Relaxed structures: SrSnO3

Biaxial strain was applied to SrSnO3 in the (111) plane. Positive strain is tensile. The atoms and the rest of the lattice relaxed, so that the only stress is the imposed one.

SrSnO3 (Pm-3m), relaxed in AM05 (VASP):
{"group": "Pm-3m", "cell": {"a": 4.069}, "sites": [["O", "3c", 0, 0.5, 0.5], ["Sn", "1b", 0.5, 0.5, 0.5], ["Sr", "1a", 0, 0, 0]]}

SrSnO3 (Pm-3m), relaxed in SG4 (VASP):
{"group": "Pm-3m", "cell": {"a": 4.065}, "sites": [["O", "3c", 0, 0.5, 0.5], ["Sn", "1b", 0.5, 0.5, 0.5], ["Sr", "1a", 0, 0, 0]]}

SrSnO3 (Pm-3m), relaxed in BLYP+D3(BJ) (SIESTA):
{"group": "Pm-3m", "cell": {"a": 4.125}, "sites": [["O", "3c", 0, 0.5, 0.5], ["Sn", "1b", 0.5, 0.5, 0.5], ["Sr", "1a", 0, 0, 0]]}

SrSnO3 (Pm-3m), -1.5% biaxial strain in the (111) plane, relaxed in HSE06 (VASP):
{"group": "R-3m", "cell": {"a": 5.655, "c": 7.111}, "sites": [["O", "9e", 0, 0.5, 0], ["Sn", "3b", 0, 0, 0.5], ["Sr", "3a", 0, 0, 0]]}

SrSnO3 (Pm-3m), -1.5% biaxial strain in the (111) plane, relaxed in PBEsol (GPAW):
{"group": "R-3m", "cell": {"a": 5.649, "c": 7.107}, "sites": [["O", "9e", 0, 0.5, 0], ["Sn", "3b", 0, 0, 0.5], ["Sr", "3a", 0, 0, 0]]}

SrSnO3 (Pm-3m), -1.5% biaxial strain in the (111) plane, relaxed in r2SCAN (VASP):
{"group": "R-3m", "cell": {"a": 5.665, "c": 7.124}, "sites": [["O", "9e", 0, 0.5, 0], ["Sn", "3b", 0, 0, 0.5], ["Sr", "3a", 0, 0, 0]]}

SrSnO3 (Pm-3m), -1.5% biaxial strain in the (111) plane, relaxed in AM05 (VASP):
{"group": "R-3m", "cell": {"a": 5.668, "c": 7.128}, "sites": [["O", "9e", 0, 0.5, 0], ["Sn", "3b", 0, 0, 0.5], ["Sr", "3a", 0, 0, 0]]}

SrSnO3 (Pm-3m), -1.5% biaxial strain in the (111) plane, relaxed in SG4 (VASP):
{"group": "R-3m", "cell": {"a": 5.663, "c": 7.123}, "sites": [["O", "9e", 0, 0.5, 0], ["Sn", "3b", 0, 0, 0.5], ["Sr", "3a", 0, 0, 0]]}

SrSnO3 (Pm-3m), -1.5% biaxial strain in the (111) plane, relaxed in BLYP+D3(BJ) (SIESTA):
{"group": "R-3m", "cell": {"a": 5.746, "c": 7.226}, "sites": [["O", "9e", 0, 0.5, 0], ["Sn", "3b", 0, 0, 0.5], ["Sr", "3a", 0, 0, 0]]}

SrSnO3 (Pm-3m), +1.5% biaxial strain in the (111) plane, relaxed in HSE06 (VASP):
{"group": "R-3m", "cell": {"a": 5.828, "c": 6.959}, "sites": [["O", "9e", 0, 0.5, 0], ["Sn", "3b", 0, 0, 0.5], ["Sr", "3a", 0, 0, 0]]}

SrSnO3 (Pm-3m), +1.5% biaxial strain in the (111) plane, relaxed in PBEsol (GPAW):
{"group": "R-3m", "cell": {"a": 5.821, "c": 6.948}, "sites": [["O", "9e", 0, 0.5, 0], ["Sn", "3b", 0, 0, 0.5], ["Sr", "3a", 0, 0, 0]]}

SrSnO3 (Pm-3m), +1.5% biaxial strain in the (111) plane, relaxed in r2SCAN (VASP):
{"group": "R-3m", "cell": {"a": 5.838, "c": 6.971}, "sites": [["O", "9e", 0, 0.5, 0], ["Sn", "3b", 0, 0, 0.5], ["Sr", "3a", 0, 0, 0]]}

SrSnO3 (Pm-3m), +1.5% biaxial strain in the (111) plane, relaxed in AM05 (VASP):
{"group": "R-3m", "cell": {"a": 5.84, "c": 6.973}, "sites": [["O", "9e", 0, 0.5, 0], ["Sn", "3b", 0, 0, 0.5], ["Sr", "3a", 0, 0, 0]]}

SrSnO3 (Pm-3m), +1.5% biaxial strain in the (111) plane, relaxed in SG4 (VASP):
{"group": "R-3m", "cell": {"a": 5.835, "c": 6.966}, "sites": [["O", "9e", 0, 0.5, 0], ["Sn", "3b", 0, 0, 0.5], ["Sr", "3a", 0, 0, 0]]}

SrSnO3 (Pm-3m), +1.5% biaxial strain in the (111) plane, relaxed in BLYP+D3(BJ) (SIESTA):
{"group": "R-3m", "cell": {"a": 5.921, "c": 7.072}, "sites": [["O", "9e", 0, 0.5, 0], ["Sn", "3b", 0, 0, 0.5], ["Sr", "3a", 0, 0, 0]]}

SrSnO3 (Pm-3m), +3% biaxial strain in the (111) plane, relaxed in HSE06 (VASP):
{"group": "R-3m", "cell": {"a": 5.914, "c": 6.892}, "sites": [["O", "9e", 0, 0.5, 0], ["Sn", "3b", 0, 0, 0.5], ["Sr", "3a", 0, 0, 0]]}

SrSnO3 (Pm-3m), +3% biaxial strain in the (111) plane, relaxed in PBEsol (GPAW):
{"group": "R-3m", "cell": {"a": 5.907, "c": 6.879}, "sites": [["O", "9e", 0, 0.5, 0], ["Sn", "3b", 0, 0, 0.5], ["Sr", "3a", 0, 0, 0]]}

SrSnO3 (Pm-3m), +3% biaxial strain in the (111) plane, relaxed in r2SCAN (VASP):
{"group": "R-3m", "cell": {"a": 5.924, "c": 6.905}, "sites": [["O", "9e", 0, 0.5, 0], ["Sn", "3b", 0, 0, 0.5], ["Sr", "3a", 0, 0, 0]]}

SrSnO3 (Pm-3m), +3% biaxial strain in the (111) plane, relaxed in AM05 (VASP):
{"group": "R-3m", "cell": {"a": 5.927, "c": 6.906}, "sites": [["O", "9e", 0, 0.5, 0], ["Sn", "3b", 0, 0, 0.5], ["Sr", "3a", 0, 0, 0]]}

SrSnO3 (Pm-3m), +3% biaxial strain in the (111) plane, relaxed in SG4 (VASP):
{"group": "R-3m", "cell": {"a": 5.921, "c": 6.897}, "sites": [["O", "9e", 0, 0.5, 0], ["Sn", "3b", 0, 0, 0.5], ["Sr", "3a", 0, 0, 0]]}

SrSnO3 (Pm-3m), +3% biaxial strain in the (111) plane, relaxed in BLYP+D3(BJ) (SIESTA):
{"group": "R-3m", "cell": {"a": 6.009, "c": 7.009}, "sites": [["O", "9e", 0, 0.5, 0], ["Sn", "3b", 0, 0, 0.5], ["Sr", "3a", 0, 0, 0]]}

SrSnO3 (Pm-3m), +3% biaxial strain in the (111) plane, other dimensions held, relaxed in HSE06 (VASP):
{"group": "R-3m", "cell": {"a": 5.914, "c": 7.032}, "sites": [["O", "9e", 0, 0.5, 0], ["Sn", "3b", 0, 0, 0.5], ["Sr", "3a", 0, 0, 0]]}

SrSnO3 (Pm-3m), +3% biaxial strain in the (111) plane, other dimensions held, relaxed in PBEsol (GPAW):
{"group": "R-3m", "cell": {"a": 5.907, "c": 7.024}, "sites": [["O", "9e", 0, 0.5, 0], ["Sn", "3b", 0, 0, 0.5], ["Sr", "3a", 0, 0, 0]]}

SrSnO3 (Pm-3m), +3% biaxial strain in the (111) plane, other dimensions held, relaxed in r2SCAN (VASP):
{"group": "R-3m", "cell": {"a": 5.924, "c": 7.044}, "sites": [["O", "9e", 0, 0.5, 0], ["Sn", "3b", 0, 0, 0.5], ["Sr", "3a", 0, 0, 0]]}

SrSnO3 (Pm-3m), +3% biaxial strain in the (111) plane, other dimensions held, relaxed in AM05 (VASP):
{"group": "R-3m", "cell": {"a": 5.927, "c": 7.047}, "sites": [["O", "9e", 0, 0.5, 0], ["Sn", "3b", 0, 0, 0.5], ["Sr", "3a", 0, 0, 0]]}

SrSnO3 (Pm-3m), +3% biaxial strain in the (111) plane, other dimensions held, relaxed in SG4 (VASP):
{"group": "R-3m", "cell": {"a": 5.921, "c": 7.041}, "sites": [["O", "9e", 0, 0.5, 0], ["Sn", "3b", 0, 0, 0.5], ["Sr", "3a", 0, 0, 0]]}

SrSnO3 (Pm-3m), +3% biaxial strain in the (111) plane, other dimensions held, relaxed in BLYP+D3(BJ) (SIESTA):
{"group": "R-3m", "cell": {"a": 6.009, "c": 7.145}, "sites": [["O", "9e", 0, 0.5, 0], ["Sn", "3b", 0, 0, 0.5], ["Sr", "3a", 0, 0, 0]]}
